Crystal record: BaPbSn2O6 (P4/nbm)

BaPbSn2O6 was modelled from BaSrHf2O6 (I-42m; itself made from SrHfO3 by substitution) by replacing Sr by Pb, then replacing Hf by Sn, then rearranging the Pb and Ba atoms into a pattern of space group P4/nbm.

PBE: plane-wave DFT (VASP), gave the structure
HSE06@PBE: hybrid DFT (GPAW), at the PBE geometry
SevenNet-0: machine-learned potential, relaxed for itself

Computing times, on virtual CPUs of a shared server
Method | k-points | One run
PBE (VASP) | 4×4×3 | not given
HSE06@PBE (GPAW) | 2×2×2 | 4 min on 6 CPUs
SevenNet-0 | n/a | under 1 s on 1 CPU
One run is the wall time to compute the 20-atom cell from scratch, at fixed geometry with those k-points, plus any analysis of its bands, orbitals and charges, which differs between methods.

Spin-orbit coupling is left out of the properties listed below, though the crystal holds Pb.

The crystal is tetragonal (P4/nbm). Its primitive cell in extended XYZ format, in Å:
20
Lattice="-5.8516 0 0 0 5.8516 0 0 0 -8.3972" pbc="T T T"
O -4.612 1.24 -6.187
O -1.686 4.165 -2.056
O -1.24 1.24 -2.056
O -4.165 4.165 -6.187
O -1.686 1.686 -6.187
O -4.612 4.612 -2.056
O -1.24 4.612 -6.187
O -4.165 1.686 -2.056
O 0 2.926 -8.32
O -2.926 0 -4.121
O -2.926 0 -8.32
O 0 2.926 -4.121
Pb 0 0 -4.121
Pb -2.926 2.926 -4.121
Ba -2.926 2.926 -8.32
Ba 0 0 -8.32
Sn -2.926 0 -6.192
Sn 0 2.926 -2.05
Sn 0 2.926 -6.192
Sn -2.926 0 -2.05

Property | Method and value
Band gap (eV) | PBE gives 1.16, HSE06@PBE gives 2.29
Formation energy (eV/atom) | PBE gives −1.768, SevenNet-0 gives −1.819
Volume per atom (Å³) | PBE gives 14.38, SevenNet-0 gives 14.38
Harmonic-mean electron mass (m_e) | PBE gives 0.512

In PBE the gap is indirect; the valence edge is mainly O p; the conduction edge is mainly Sn s and O p.

At 0 K, SevenNet-0 finds it unstable, with imaginary vibration at the zone centre (down to 85i cm⁻¹). In PBE another ordering, of space group I-42m, lies 5 meV/atom lower.